Computed properties of Ca4CdPb2 (R-3m)

This crystal was built from Sr4HgPb2 (R-3m) by replacing Sr by Ca, then replacing Hg by Cd.

How was it computed?
The geometry is from PBEsol (VASP, 450 eV cutoff) under symmetry constraints. Values from the hybrid HSE06 (VASP), the machine-learned potential PET-MAD-S 1.6 and r2SCAN (VASP) follow a separate relaxation.

Computing times, on virtual CPUs of a shared AMD EPYC server
Method | k-points | One run
PBEsol (VASP) | 5×5×5 | 1.9 min on 1 CPU
r2SCAN (VASP) | 5×5×5 | 3.5 min on 4 CPUs
HSE06 (VASP) | 3×3×3 | 4.7 min on 16 CPUs
PET-MAD-S 1.6 | n/a | under 1 s on 1 CPU
One run is the wall time to compute the 7-atom cell from scratch, at fixed geometry with those k-points, plus any analysis of its bands, orbitals and charges, which differs between methods. Semilocal runs correct the energies, forces and stresses of HSE06 (VASP) for a coarse k-mesh, and a single run's time leaves them out.

Where are the atoms?
The crystal is trigonal, R-3m (No. 166, hexagonal axes), with a = 5.369 Å, c = 26.207 Å. Its sites are Ca 6c (0, 0, 0.1250), 6c (0, 0, 0.3756); Cd 3a (0, 0, 0); Pb 6c (0, 0, 0.2487).

What does the calculation predict?
Property | PBEsol | HSE06 | PET-MAD-S 1.6 | r2SCAN
Formation energy (eV/atom) | −0.526 | −0.553 | −0.612 | −0.626
Volume per atom (Å³) | 31.16 | 32.69 | 31.91 | 32.22
Bulk modulus (GPa) | 33 | n/a | 33 | 33
Shear modulus (GPa) | 23 | n/a | 23 | 24
Debye temperature from elasticity (K) | 220 | n/a | 222 | 226
Highest TO phonon at Γ (cm⁻¹) | 172 | n/a | 172 | 172

It has no band gap in PBEsol. It has none in HSE06 either. N12 in the program VASP disagrees on the formation energy, giving −0.325 eV/atom.

What is known of its stability?
At 0 K, PBEsol finds no imaginary vibration at the zone centre.